Relaxed structures: HfSnO4

Films of HfSnO4 with (100) faces were cut to different thicknesses. Each has the bulk's composition, and bare surfaces. Indices refer to the conventional cell of the ordered crystal (C2/m). On the tetragonal axes of the simpler crystal in which Sn and Hf aren't told apart, (100) is of the type {001}. The in-plane lattice was held at the bulk's, and all atoms relaxed.

The (100) surface of HfSnO4 (C2/m), 5.3 Å film, relaxed in r2SCAN (VASP):
12
Lattice="3.9936 0 0 0 7.9583 0 0 0 16.6601" pbc="T T F"
O 0 0.971 6.55
O 0 4.972 6.55
Sn 0 2.971 7.055
Hf 0 6.951 7.079
O 1.997 2.971 7.509
O 1.997 6.951 7.558
O 0 6.951 9.102
O 0 2.971 9.151
Sn 1.997 2.971 9.605
Hf 1.997 6.951 9.581
O 1.997 0.971 10.11
O 1.997 4.972 10.11

The (100) surface of HfSnO4 (C2/m), 5.3 Å film, relaxed in PBE (VASP):
12
Lattice="4.0298 0 0 0 8.0264 0 0 0 16.6601" pbc="T T F"
O 0 0.968 6.52
O 0 5.026 6.52
Sn 0 2.997 7.032
Hf 0 7.01 7.07
O 2.015 2.997 7.507
O 2.015 7.01 7.555
O 0 7.01 9.105
O 0 2.997 9.153
Sn 2.015 2.997 9.628
Hf 2.015 7.01 9.59
O 2.015 0.967 10.14
O 2.015 5.026 10.14

The (100) surface of HfSnO4 (C2/m), 10.5 Å film, relaxed in r2SCAN (VASP):
24
Lattice="3.9936 0 0 0 7.9583 0 0 0 21.9299" pbc="T T F"
O 0 0.98 6.601
O 0 4.947 6.594
Sn 0 2.964 7.115
Hf 0 6.941 7.087
O 1.997 6.943 7.532
O 1.997 2.965 7.592
O 0 6.921 9.116
O 0 2.968 9.213
Hf 1.997 6.918 9.626
Sn 1.997 2.958 9.685
O 1.997 0.95 10.151
O 1.997 4.961 10.174
O 1.997 2.977 11.779
O 1.997 6.925 11.756
Sn 1.997 0.969 12.245
Hf 1.997 4.968 12.304
O 0 0.96 12.717
O 0 4.964 12.814
O 1.997 0.962 14.338
O 1.997 4.942 14.398
Sn 0 0.963 14.815
Hf 0 4.945 14.843
O 0 2.947 15.329
O 0 6.939 15.335

The (100) surface of HfSnO4 (C2/m), 15.8 Å film, relaxed in r2SCAN (VASP):
36
Lattice="3.9936 0 0 0 7.9583 0 0 0 27.1997" pbc="T T F"
O 0 0.979 6.63
O 0 4.946 6.628
Sn 0 2.963 7.147
Hf 0 6.942 7.119
O 1.997 2.959 7.624
O 1.997 6.945 7.564
O 0 6.928 9.148
O 0 2.96 9.246
Sn 1.997 2.951 9.717
Hf 1.997 6.921 9.658
O 1.997 0.949 10.195
O 1.997 4.959 10.191
O 1.997 2.966 11.814
O 1.997 6.934 11.791
Sn 1.997 0.968 12.296
Hf 1.997 4.967 12.314
O 0 0.957 12.799
O 0 4.973 12.791
O 1.997 0.955 14.4
O 1.997 4.897 14.408
Sn 0 0.944 14.904
Hf 0 4.903 14.885
O 0 2.936 15.408
O 0 6.904 15.386
O 0 0.963 17.005
O 0 4.911 17.009
Hf 0 2.95 17.542
Sn 0 6.919 17.482
O 1.997 6.91 17.954
O 1.997 2.942 18.052
O 0 2.925 19.635
O 0 6.911 19.575
Hf 1.997 2.928 20.081
Sn 1.997 6.908 20.052
O 1.997 0.933 20.57
O 1.997 4.924 20.571

The (100) surface of HfSnO4 (C2/m), 15.8 Å film, relaxed in PBE (VASP):
36
Lattice="4.0298 0 0 0 8.0264 0 0 0 27.1997" pbc="T T F"
O 0 0.973 6.53
O 0 4.998 6.528
Hf 0 6.998 7.043
Sn 0 2.985 7.052
O 2.015 2.983 7.547
O 2.015 7.001 7.496
O 0 6.982 9.085
O 0 2.985 9.17
Hf 2.015 6.973 9.602
Sn 2.015 2.976 9.665
O 2.015 0.948 10.156
O 2.015 5.006 10.159
O 2.015 2.998 11.781
O 2.015 6.985 11.754
Sn 2.015 0.975 12.275
Hf 2.015 5.013 12.302
O 0 0.965 12.8
O 0 5.017 12.789
O 2.015 0.963 14.4
O 2.015 4.938 14.411
Sn 0 0.954 14.925
Hf 0 4.942 14.898
O 0 2.969 15.446
O 0 6.957 15.419
O 0 0.981 17.044
O 0 4.948 17.04
Sn 0 6.979 17.535
Hf 0 2.982 17.598
O 2.015 6.97 18.03
O 2.015 2.972 18.115
O 0 2.954 19.704
O 0 6.971 19.653
Sn 2.015 6.969 20.148
Hf 2.015 2.957 20.157
O 2.015 0.956 20.669
O 2.015 4.957 20.672
